Relaxed structures: CrP2

Films of CrP2 with (100) faces were cut to different thicknesses. Each has the bulk's composition, and bare surfaces. The in-plane lattice was held at the bulk's, and all atoms relaxed.

CrP2 (C2/m), relaxed in r2SCAN:
{"group": "C2/m", "cell": {"a": 8.131, "b": 3.008, "c": 7.055, "beta": 119.45}, "sites": [["Cr", "4i", 0.1578, 0, 0.2047], ["P", "4i", 0.1014, 0.5, 0.9036], ["P", "4i", 0.1447, 0, 0.5289]]}

CrP2 (C2/m), relaxed in PBEsol:
{"group": "C2/m", "cell": {"a": 8.104, "b": 2.973, "c": 7.004, "beta": 119.41}, "sites": [["Cr", "4i", 0.1569, 0, 0.2039], ["P", "4i", 0.1018, 0.5, 0.9001], ["P", "4i", 0.145, 0, 0.5293]]}

The (100) surface of CrP2 (C2/m), 7.1 Å film, relaxed in r2SCAN:
12
Lattice="7.0547 0 0 0 3.0074 0 0 0 18.6227" pbc="T T F"
P 0.914 1.504 6.647
P 3.951 0 6.772
Cr 6.296 0 6.975
Cr 2.781 1.504 8.163
P 5.151 1.504 8.242
P 0.899 0 8.605
P 3.109 0 10.018
P 5.912 1.504 10.381
Cr 1.226 1.504 10.46
Cr 4.766 0 11.647
P 0.057 0 11.851
P 3.094 1.504 11.976

The (100) surface of CrP2 (C2/m), 7.1 Å film, relaxed in PBEsol:
12
Lattice="7.0037 0 0 0 2.9727 0 0 0 18.6227" pbc="T T F"
P 0.926 1.486 6.648
P 3.905 0 6.769
Cr 6.25 0 6.97
Cr 2.763 1.486 8.173
P 5.111 1.486 8.249
P 0.867 0 8.616
P 3.112 0 10.007
Cr 1.216 1.486 10.45
P 5.872 1.486 10.373
Cr 4.733 0 11.652
P 0.074 0 11.854
P 3.053 1.486 11.974

The (100) surface of CrP2 (C2/m), 10.6 Å film, relaxed in r2SCAN:
18
Lattice="7.0547 0 0 0 3.0074 0 0 0 22.1525" pbc="T T F"
P 0.919 1.504 6.617
P 3.954 0 6.762
Cr 6.302 0 6.97
Cr 2.798 1.504 8.173
P 5.149 1.504 8.233
P 0.909 0 8.571
P 3.099 0 10.002
P 5.896 1.504 10.333
Cr 1.206 1.504 10.431
Cr 4.805 0 11.721
P 0.115 0 11.82
P 2.912 1.504 12.15
P 5.103 1.504 13.581
P 0.863 0 13.919
Cr 3.214 0 13.979
Cr 6.765 1.504 15.182
P 2.058 1.504 15.391
P 5.092 0 15.536

The (100) surface of CrP2 (C2/m), 10.6 Å film, relaxed in PBEsol:
18
Lattice="7.0037 0 0 0 2.9727 0 0 0 22.1525" pbc="T T F"
P 0.925 1.486 6.632
P 3.897 0 6.767
Cr 6.248 0 6.966
Cr 2.771 1.486 8.19
P 5.106 1.486 8.24
P 0.872 0 8.587
P 3.1 0 10.007
P 5.851 1.486 10.33
Cr 1.196 1.486 10.429
Cr 4.772 0 11.724
P 0.117 0 11.822
P 2.868 1.486 12.146
P 5.096 1.486 13.565
P 0.862 0 13.913
Cr 3.197 0 13.963
Cr 6.724 1.486 15.187
P 2.071 1.486 15.386
P 5.043 0 15.52

The (100) surface of CrP2 (C2/m), 14.1 Å film, relaxed in r2SCAN:
24
Lattice="7.0547 0 0 0 3.0074 0 0 0 25.6822" pbc="T T F"
P 0.926 1.504 6.61
P 3.96 0 6.751
Cr 6.309 0 6.967
Cr 2.805 1.504 8.17
P 5.149 1.504 8.222
P 0.914 0 8.566
P 3.104 0 9.992
P 5.902 1.504 10.318
Cr 1.206 1.504 10.428
Cr 4.818 0 11.724
P 0.11 0 11.81
P 2.922 1.504 12.122
P 5.094 1.504 13.56
P 0.851 0 13.872
Cr 3.198 0 13.958
Cr 6.81 1.504 15.254
P 2.114 1.504 15.364
P 4.911 0 15.69
P 0.046 0 17.117
P 2.866 1.504 17.46
Cr 5.211 1.504 17.512
Cr 1.707 0 18.716
P 4.056 0 18.931
P 0.035 1.504 19.072

The (100) surface of CrP2 (C2/m), 14.1 Å film, relaxed in PBEsol:
24
Lattice="7.0037 0 0 0 2.9727 0 0 0 25.6822" pbc="T T F"
P 0.928 1.486 6.631
P 3.899 0 6.761
Cr 6.251 0 6.967
Cr 2.773 1.486 8.192
P 5.103 1.486 8.233
P 0.874 0 8.586
P 3.103 0 10.002
P 5.851 1.486 10.322
Cr 1.193 1.486 10.43
Cr 4.778 0 11.732
P 0.107 0 11.813
P 2.875 1.486 12.123
P 5.083 1.486 13.56
P 0.847 0 13.869
Cr 3.179 0 13.95
Cr 6.765 1.486 15.252
P 2.107 1.486 15.36
P 4.855 0 15.68
P 0.08 0 17.096
P 2.855 1.486 17.449
Cr 5.185 1.486 17.49
Cr 1.706 0 18.715
P 4.059 0 18.921
P 0.026 1.486 19.051

The (100) surface of CrP2 (C2/m), 17.6 Å film, relaxed in r2SCAN:
30
Lattice="7.0547 0 0 0 3.0074 0 0 0 29.212" pbc="T T F"
P 0.929 1.504 6.605
P 3.962 0 6.745
Cr 6.311 0 6.961
Cr 2.808 1.504 8.166
P 5.151 1.504 8.215
P 0.918 0 8.559
P 3.107 0 9.988
P 5.904 1.504 10.311
Cr 1.209 1.504 10.423
Cr 4.821 0 11.72
P 0.11 0 11.801
P 2.925 1.504 12.115
P 5.098 1.504 13.55
P 0.856 0 13.858
Cr 3.197 0 13.954
Cr 6.822 1.504 15.258
P 2.109 1.504 15.354
P 4.922 0 15.662
P 0.04 0 17.097
P 2.855 1.504 17.411
Cr 5.198 1.504 17.492
Cr 1.756 0 18.789
P 4.116 0 18.901
P 6.912 1.504 19.224
P 2.047 1.504 20.653
Cr 0.157 0 21.046
P 4.868 0 20.997
Cr 3.708 1.504 22.251
P 6.058 1.504 22.467
P 2.036 0 22.607

The (100) surface of CrP2 (C2/m), 17.6 Å film, relaxed in PBEsol:
30
Lattice="7.0037 0 0 0 2.9727 0 0 0 29.212" pbc="T T F"
P 0.929 1.486 6.63
P 3.898 0 6.759
Cr 6.252 0 6.967
Cr 2.773 1.486 8.193
P 5.102 1.486 8.231
P 0.875 0 8.584
P 3.103 0 10.002
P 5.85 1.486 10.319
Cr 1.192 1.486 10.43
Cr 4.779 0 11.733
P 0.104 0 11.809
P 2.875 1.486 12.12
P 5.084 1.486 13.554
P 0.846 0 13.861
Cr 3.175 0 13.95
Cr 6.772 1.486 15.262
P 2.097 1.486 15.351
P 4.863 0 15.658
P 0.068 0 17.092
P 2.839 1.486 17.403
Cr 5.168 1.486 17.479
Cr 1.751 0 18.782
P 4.097 0 18.893
P 6.844 1.486 19.21
P 2.069 1.486 20.627
Cr 0.17 0 21.019
P 4.845 0 20.981
Cr 3.695 1.486 22.245
P 6.049 1.486 22.453
P 2.014 0 22.582
